Relaxed structures: La2Ni2Au

The amount of Ba in La2Ni2Au was varied, by putting it in place of one La atom in cells of 30, 20 and 10 atoms. In each cell the atoms and the lattice relaxed.

La2Ni2Au (Cmmm), relaxed in r2SCAN+rVV10:
{"group": "Cmmm", "cell": {"a": 3.947, "b": 13.853, "c": 3.851}, "sites": [["Au", "2c", 0, 0.5, 0.5], ["La", "4i", 0, 0.1302, 0], ["Ni", "4j", 0, 0.3021, 0.5]]}

La2Ni2Au (Cmmm), relaxed in HISS:
{"group": "Cmmm", "cell": {"a": 3.96, "b": 14.338, "c": 3.799}, "sites": [["Au", "2c", 0, 0.5, 0.5], ["La", "4i", 0, 0.132, 0], ["Ni", "4j", 0, 0.3066, 0.5]]}

La2Ni2Au (Cmmm), relaxed in HSE06:
{"group": "Cmmm", "cell": {"a": 3.972, "b": 14.214, "c": 3.81}, "sites": [["Au", "2c", 0, 0.5, 0.5], ["La", "4i", 0, 0.1319, 0], ["Ni", "4j", 0, 0.3051, 0.5]]}

Ba substituting for La in La2Ni2Au (Cmmm), 8.33% Ba, relaxed in r2SCAN:
30
Lattice="-3.9867 0 7.7939 5.9821 -6.9781 0.001 5.9821 6.9781 0.001" pbc="T T T"
La 3.975 -1.868 0.008
La 7.976 -1.856 0.001
Ba 7.976 1.679 0.001
La 3.983 1.807 0.005
Ni 6.004 -2.751 1.938
Au 1.99 0.003 1.928
Ni 1.992 2.762 1.913
Ni 3.966 4.219 1.927
Ni 4.03 -4.152 2.048
Ni 1.997 -2.737 2.028
Au 5.903 -0.017 2.024
Au 10.053 -0.017 2.008
Ni 5.944 2.82 2.05
La 0.001 -1.824 3.897
La 3.977 -1.824 3.911
La 7.988 -1.824 3.885
La 0.001 1.846 3.897
La 3.973 1.834 3.883
La 7.992 1.834 3.913
Ni 1.953 2.826 5.747
Ni 6.022 2.82 5.746
Au 1.912 -0.017 5.788
Au 6.062 -0.017 5.773
Ni 3.986 4.241 5.768
Ni 3.991 -4.217 5.883
Ni 2.018 -2.759 5.868
Ni 5.961 -2.751 5.859
Au -1.989 0.003 5.867
La 2 -5.171 7.791
La 2.008 5.11 7.788

Ba substituting for La in La2Ni2Au (Cmmm), 8.33% Ba, relaxed in PBEsol:
30
Lattice="-3.9312 0 7.6878 5.9001 -6.8811 0.0017 5.9001 6.8811 0.0017" pbc="T T T"
La 3.921 -1.837 0.008
La 7.867 -1.807 0.002
Ba 7.867 1.67 0.002
La 3.932 1.784 0.008
Ni 5.921 -2.687 1.911
Au 1.962 0.003 1.904
Ni 1.964 2.704 1.89
Ni 3.913 4.184 1.904
Ni 3.976 -4.135 2.008
Ni 1.97 -2.688 1.99
Au 5.824 -0.008 1.999
Au 9.916 -0.011 1.978
Ni 5.863 2.741 2.019
La 0.001 -1.798 3.844
La 7.878 -1.796 3.832
La 0.001 1.82 3.844
La 3.913 1.804 3.84
La 3.924 -1.796 3.86
La 7.889 1.804 3.852
Au 1.886 -0.011 5.714
Au 5.979 -0.008 5.693
Ni 1.926 2.746 5.683
Ni 5.94 2.741 5.673
Ni 3.933 4.193 5.7
Ni 3.938 -4.177 5.801
Ni 1.989 -2.697 5.787
Ni 5.882 -2.687 5.781
Au -1.96 0.003 5.785
La 1.97 -5.097 7.682
La 1.982 5.044 7.683

Ba substituting for La in La2Ni2Au (Cmmm), 8.33% Ba, relaxed in r2SCAN+rVV10:
30
Lattice="-3.9606 0 7.7488 5.943 -6.9336 0.0011 5.943 6.9336 0.0011" pbc="T T T"
La 3.948 -1.85 0.007
La 7.924 -1.826 0.001
Ba 7.924 1.671 0.001
La 3.959 1.792 0.006
Ni 5.964 -2.726 1.926
Au 1.976 0.003 1.919
Ni 1.979 2.74 1.903
Ni 3.941 4.198 1.918
Ni 4.003 -4.141 2.031
Ni 1.984 -2.718 2.013
Au 5.867 -0.013 2.011
Au 9.986 -0.014 1.994
Ni 5.906 2.787 2.036
La 0.001 -1.807 3.875
La 3.952 -1.806 3.889
La 7.936 -1.806 3.862
La 0.001 1.83 3.875
La 3.945 1.814 3.865
La 7.942 1.814 3.886
Au 6.02 -0.013 5.741
Ni 1.941 2.793 5.72
Ni 5.981 2.787 5.716
Ni 3.961 4.215 5.738
Ni 3.966 -4.194 5.847
Ni 2.004 -2.735 5.833
Ni 5.923 -2.726 5.826
Au -1.975 0.003 5.83
Au 1.901 -0.014 5.758
La 1.985 -5.142 7.744
La 1.996 5.084 7.743

Ba substituting for La in La2Ni2Au (Cmmm), 8.33% Ba, relaxed in HSE06:
30
Lattice="-3.9716 0 7.6967 5.963 -7.1145 0.0028 5.963 7.1145 0.0028" pbc="T T T"
La 3.967 -1.923 0.008
La 7.951 -1.903 0.004
Ba 7.951 1.74 0.004
La 3.967 1.848 0.006
Ni 5.988 -2.756 1.918
Au 1.986 0.001 1.9
Ni 1.988 2.778 1.888
Ni 3.95 4.356 1.909
Ni 4.033 -4.297 2.016
Ni 1.993 -2.757 2
Au 5.883 -0.014 2.011
Au 10.024 -0.016 1.993
Ni 5.909 2.82 2.022
La 0.002 -1.875 3.849
La 7.962 -1.87 3.846
La 0.002 1.904 3.849
La 3.959 1.895 3.837
La 3.968 -1.87 3.858
La 7.97 1.895 3.867
Au 1.905 -0.016 5.711
Au 6.047 -0.014 5.693
Ni 1.934 2.818 5.685
Ni 6.021 2.82 5.683
Ni 3.974 4.358 5.702
Ni 3.978 -4.336 5.813
Ni 2.017 -2.758 5.792
Ni 5.942 -2.756 5.786
Au -1.982 0.001 5.799
La 2 -5.266 7.695
La 2 5.192 7.694

Ba substituting for La in La2Ni2Au (Cmmm), 12.5% Ba, relaxed in r2SCAN:
20
Lattice="-8.0065 0 0.002 2.0007 -6.975 3.9085 2.0007 6.975 3.9085" pbc="T T T"
Ni -2.003 -2.738 1.946
Au -6.098 -0.015 1.874
Au -1.911 -0.019 1.868
Ni -6.051 2.825 1.856
Ni -1.956 2.823 1.872
Ni -6.003 -2.745 2.035
La -6.009 -5.152 3.893
La -2 -5.152 3.927
La -4.004 -1.832 3.91
La -0.001 -1.818 3.909
Ba -4.004 1.674 3.91
La -0.001 1.821 3.909
La -5.996 5.098 3.896
La -2.013 5.098 3.924
Ni -2.006 -2.745 5.785
Ni 2.001 -2.738 5.872
Au -1.911 -0.015 5.946
Ni 1.954 2.823 5.946
Au 1.909 -0.019 5.95
Ni -1.958 2.825 5.964

Ba substituting for La in La2Ni2Au (Cmmm), 12.5% Ba, relaxed in PBEsol:
20
Lattice="-7.8958 0 0.0031 1.9725 -6.8769 3.8532 1.9725 6.8769 3.8532" pbc="T T T"
Au -6.015 -0.008 1.847
Au -1.883 -0.008 1.841
Ni -5.97 2.745 1.835
Ni -1.926 2.743 1.85
Ni -1.976 -2.674 1.928
Ni -5.919 -2.688 1.999
La -5.925 -5.08 3.827
La -5.913 5.027 3.84
La -1.973 -5.08 3.884
La -3.949 -1.787 3.856
La -0.002 -1.789 3.854
Ba -3.949 1.664 3.856
La -0.002 1.795 3.854
La -1.986 5.027 3.871
Ni -1.98 -2.688 5.712
Ni 1.973 -2.674 5.78
Au -1.884 -0.008 5.864
Au 1.88 -0.008 5.867
Ni -1.929 2.745 5.876
Ni 1.923 2.743 5.858

Ba substituting for La in La2Ni2Au (Cmmm), 12.5% Ba, relaxed in r2SCAN+rVV10:
20
Lattice="-7.9504 0 0.0025 1.9864 -6.9313 3.8854 1.9864 6.9313 3.8854" pbc="T T T"
Ni -6.008 2.794 1.848
Ni -1.989 -2.716 1.939
Au -6.052 -0.012 1.864
Au -1.899 -0.015 1.858
Ni -1.943 2.79 1.863
Ni -5.96 -2.725 2.02
La -5.966 -5.125 3.866
La -1.986 -5.125 3.909
La -3.976 -1.802 3.887
La -0.001 -1.798 3.886
Ba -3.976 1.666 3.887
La -0.001 1.804 3.886
La -5.954 5.072 3.873
La -1.999 5.072 3.902
Ni -1.992 -2.725 5.754
Ni 1.987 -2.716 5.833
Au -1.901 -0.012 5.91
Au 1.897 -0.015 5.914
Ni -1.945 2.794 5.927
Ni 1.94 2.79 5.909

Ba substituting for La in La2Ni2Au (Cmmm), 12.5% Ba, relaxed in HSE06:
20
Lattice="-8.0106 0 0.0035 2.001 -7.0827 3.8601 2.001 7.0827 3.8601" pbc="T T T"
Au -6.104 -0.016 1.844
Au -1.91 -0.015 1.841
Ni -6.066 2.822 1.84
Ni -2.004 -2.735 1.929
Ni -1.944 2.81 1.853
Ni -6.005 -2.751 2.007
La -6.012 -5.206 3.846
La -2.002 -5.206 3.88
La -4.007 -1.876 3.863
La -0.002 -1.872 3.861
Ba -4.007 1.731 3.863
La -0.002 1.862 3.861
La -6.004 5.167 3.854
La -2.01 5.167 3.872
Ni -2.009 -2.751 5.719
Ni 2.001 -2.735 5.793
Au -1.91 -0.016 5.881
Au 1.906 -0.015 5.881
Ni -1.948 2.822 5.886
Ni 1.94 2.81 5.869

Ba substituting for La in La2Ni2Au (Cmmm), 25% Ba, relaxed in r2SCAN:
10
Lattice="4.0416 -0.0012 3.958 -4.0416 0.0012 3.958 2.0229 -6.969 0" pbc="T T T"
Ni -0.001 -4.064 1.966
Au 2.021 -0.053 1.996
Ni 2.02 -2.745 2.087
Ba -2.011 -5.266 3.958
La 2.022 -5.153 3.958
La -0.009 -1.861 3.958
La 4.051 -1.872 3.958
Ni 2.02 -2.745 5.829
Au 2.021 -0.053 5.92
Ni -0.001 -4.064 5.95

Ba substituting for La in La2Ni2Au (Cmmm), 25% Ba, relaxed in PBEsol:
10
Lattice="3.9767 0.0009 3.9009 -3.9767 -0.0009 3.9009 1.9868 -6.852 0" pbc="T T T"
Ni -0.002 -4.064 1.937
Au 1.988 -0.026 1.972
Ni 1.986 -2.677 2.05
Ba -1.979 -5.161 3.901
La 1.987 -5.071 3.901
La -0.019 -1.823 3.901
La 3.991 -1.819 3.901
Ni 1.986 -2.677 5.752
Au 1.988 -0.026 5.83
Ni -0.002 -4.064 5.865

Ba substituting for La in La2Ni2Au (Cmmm), 25% Ba, relaxed in r2SCAN+rVV10:
10
Lattice="4.0089 -0.0016 3.936 -4.0089 0.0016 3.936 2.0071 -6.9134 0" pbc="T T T"
Ni 0 -4.061 1.954
Au 2.005 -0.039 1.984
Ni 2.004 -2.717 2.071
Ba -1.995 -5.218 3.936
La 2.005 -5.122 3.936
La -0.012 -1.839 3.936
La 4.022 -1.84 3.936
Ni 2.004 -2.717 5.801
Ni 0 -4.061 5.918
Au 2.005 -0.039 5.888

Ba substituting for La in La2Ni2Au (Cmmm), 25% Ba, relaxed in HISS:
10
Lattice="4.0374 0.0001 3.9026 -4.0374 -0.0001 3.9026 2.0185 -7.102 0" pbc="T T T"
Ni -0.002 -4.222 1.938
Ni 2.018 -2.752 2.049
Au 2.019 -0.047 1.958
Ba -2.016 -5.317 3.903
La 2.022 -5.229 3.903
La -0.005 -1.916 3.903
La 4.04 -1.903 3.903
Ni 2.018 -2.752 5.757
Au 2.019 -0.047 5.848
Ni -0.002 -4.222 5.867

Ba substituting for La in La2Ni2Au (Cmmm), 25% Ba, relaxed in HSE06:
10
Lattice="4.0469 -0.0002 3.9112 -4.0469 0.0002 3.9112 2.0238 -7.0639 0" pbc="T T T"
Ni -0.001 -4.174 1.941
Au 2.023 -0.048 1.968
Ni 2.022 -2.75 2.058
Ba -2.018 -5.303 3.911
La 2.025 -5.202 3.911
La -0.006 -1.905 3.911
La 4.052 -1.902 3.911
Ni 2.022 -2.75 5.764
Ni -0.001 -4.174 5.881
Au 2.023 -0.048 5.855
